Relaxed structures: Pt8Au

In Pt8Au, a fraction x of the Pt atoms was replaced by Cu. Every composition used one cell of 9 atoms with 8 of these sites, and the atoms and the lattice relaxed.

Pt8Au (Immm), relaxed in PBEsol (Quantum ESPRESSO):
{"group": "Immm", "cell": {"a": 2.77, "b": 8.364, "c": 11.785}, "sites": [["Au", "2a", 0, 0, 0], ["Pt", "4g", 0, 0.3337, 0], ["Pt", "4i", 0, 0, 0.3334], ["Pt", "8l", 0, 0.3326, 0.332]]}

CuPt7Au (Imm2), relaxed in PBEsol (Quantum ESPRESSO):
{"group": "Imm2", "cell": {"a": 2.756, "b": 11.716, "c": 8.266}, "sites": [["Au", "2a", 0, 0, 0.9941], ["Cu", "2a", 0, 0, 0.6663], ["Pt", "2a", 0, 0, 0.3394], ["Pt", "4d", 0, 0.3321, 0.6675], ["Pt", "4d", 0, 0.3343, 0.328], ["Pt", "4d", 0, 0.3363, 0.0045]]}

Cu4Pt4Au (Imm2), relaxed in PBEsol (Quantum ESPRESSO):
{"group": "Imm2", "cell": {"a": 2.723, "b": 11.158, "c": 8.125}, "sites": [["Au", "2a", 0, 0, 0.0169], ["Cu", "2a", 0, 0, 0.3339], ["Cu", "2a", 0, 0, 0.6656], ["Cu", "4d", 0, 0.3312, 0.6682], ["Pt", "4d", 0, 0.3312, 0.3278], ["Pt", "4d", 0, 0.3391, 0.9957]]}

Cu7PtAu (Imm2), relaxed in PBEsol (Quantum ESPRESSO):
{"group": "Imm2", "cell": {"a": 2.691, "b": 7.851, "c": 10.605}, "sites": [["Au", "2a", 0, 0, 0.0007], ["Cu", "2a", 0, 0, 0.6669], ["Cu", "4d", 0, 0.3207, 0.6684], ["Cu", "4d", 0, 0.3332, 0.3277], ["Cu", "4d", 0, 0.3371, 0.004], ["Pt", "2a", 0, 0, 0.3323]]}

Cu8Au (Immm), relaxed in PBEsol (Quantum ESPRESSO):
{"group": "Immm", "cell": {"a": 2.608, "b": 7.742, "c": 10.724}, "sites": [["Au", "2a", 0, 0, 0], ["Cu", "4g", 0, 0.3402, 0], ["Cu", "4i", 0, 0, 0.3332], ["Cu", "8l", 0, 0.3271, 0.3283]]}
